Crystal record: Ba2Hf7Se16 (R-3)

This crystal was built from Ba2Hf7O16 (R-3) by replacing O by Se.

PBEsol: plane-wave DFT (Quantum ESPRESSO), gave the structure
SevenNet-l3i5+D3(BJ): machine-learned potential, relaxed for itself
r2SCAN: meta-GGA DFT (VASP), at the PBEsol geometry
LDA: plane-wave DFT (VASP), at the PBEsol geometry

Computing times, on virtual CPUs of a shared server
Method | k-points | One run
PBEsol (Quantum ESPRESSO) | 3×3×3 | 7 min on 8 CPUs
LDA (VASP) | 3×3×3 | not given
r2SCAN (VASP) | 3×3×3 | not given
SevenNet-l3i5+D3(BJ) | n/a | under 1 s on 1 CPU
One run is the wall time to compute the 25-atom cell from scratch, at fixed geometry with those k-points, plus any analysis of its bands, orbitals and charges, which differs between methods.

In PBEsol, the conduction edge lies off the points of symmetry and was only roughly located, which at times puts the electron mass 10% or more off.

data_Ba2Hf7Se16
_symmetry_space_group_name_H-M 'R-3'
_symmetry_Int_Tables_number 148
_cell_length_a 8.217
_cell_length_b 8.217
_cell_length_c 32.587
_cell_angle_alpha 90
_cell_angle_beta 90
_cell_angle_gamma 120
loop_
_atom_site_label
_atom_site_fract_x
_atom_site_fract_y
_atom_site_fract_z
Se1 0 0 0.2305
Se2 0.2759 0.2716 0.0438
Se3 0.0084 0.277 0.1326
Se4 0 0 0.435
Ba1 0 0 0.3332
Hf1 0 0 0
Hf2 0.0476 0.3335 0.2136

Ba has 8 Se at 3.31 to 3.36 Å.

Property | Method and value
Band gap (eV) | PBEsol gives 1.11, r2SCAN gives 1.40, LDA gives 1.00
Formation energy (eV/atom) | PBEsol gives −1.377, SevenNet-l3i5+D3(BJ) gives −1.372
Volume per atom (Å³) | PBEsol gives 25.41, SevenNet-l3i5+D3(BJ) gives 25.49
Bulk modulus (GPa) | SevenNet-l3i5+D3(BJ) gives 62
Harmonic-mean electron mass (m_e) | PBEsol gives 0.942, LDA gives 0.966
Harmonic-mean hole mass (m_e) | PBEsol gives 1.01, LDA gives 1.00

In PBEsol the gap is indirect; the valence edge is mainly Se p; the conduction edge is mainly Hf d.

At 0 K, SevenNet-l3i5+D3(BJ) finds no imaginary vibration at the zone centre.